Computed properties of Ti2AlB6 (R-3m)

Ti2AlB6 was modelled from TiB2 (P6/mmm) by replacing 33.3% of the Ti by Al in an ordered pattern.

How was it computed?
VASP relaxed the cell in PBEsol, with PBE PAW potentials (B, Al, Ti_sv), a 520 eV cutoff, Gaussian smearing of 0.1 eV. A copy was also relaxed with the machine-learned potential PET-OMAD-S.

Computing times, on virtual CPUs of a shared server
Method | k-points | One run
PBEsol (VASP) | 8×8×8 | 61 s on 1 CPU
r2SCAN (VASP) | 8×8×8 | 2.2 min on 1 CPU
PET-OMAD-S | n/a | under 1 s on 1 CPU
One run is the wall time to compute the 9-atom cell from scratch, at fixed geometry with those k-points, plus any analysis of its bands, orbitals and charges, which differs between methods.

The thermal expansion is from quasi-harmonic theory to first order, for the perfect crystal. Against 85 measured crystals, PBEsol's mean coefficient was typically 8% off in insulators and 12% in metals, mostly too low, and one time in ten a quarter off or more. The phonons were computed in supercells, with k-meshes of their own and a smearing of 0.3 eV. The learned potential's expansion is only a rough guide: typically 10% off PBEsol's, and at times a third or more. A metal's electrons add a small part, which the learned potential leaves out. The heat capacity is that of harmonic phonons and any free electrons at the static lattice, with the work of expansion. Against 97 measured crystals, PBEsol's heat capacity was typically 1.5% off, and one time in ten 5% or more.

Where are the atoms?
The crystal is trigonal (R-3m). Its primitive cell in POSCAR format:
Ti2AlB6
1.0
1.4991 -2.5965 -3.2275
-2.9981 0 -3.2275
1.4991 2.5965 -3.2275
B Al Ti
6 1 2
Direct
0.5 0.8335 0.1665
0.8335 0.1665 0.5
0.1665 0.5 0.8335
0.8335 0.5 0.1665
0.1665 0.8335 0.5
0.5 0.1665 0.8335
0 0 0
0.3366 0.3366 0.3366
0.6634 0.6634 0.6634

What is known of its stability?
At 0 K, PBEsol finds no imaginary vibration at the zone centre. Its PBEsol energy of mixing from TiB2 and AlB2 in the P6/mmm structure is +28 meV/atom.

What does the calculation predict?
Property | PBEsol | PET-OMAD-S
Formation energy (eV/atom) | −0.747 | −0.754
Volume per atom (Å³) | 8.38 | 8.40
Mean linear thermal expansion coefficient at 300 K (10⁻⁶/K) | 5.84 | 6.76
Heat capacity at constant pressure at 300 K (J/(K·mol of atoms)) | 15.1 | 15.2

It has no band gap in PBEsol, and the states at the Fermi level are mainly Ti d and B p.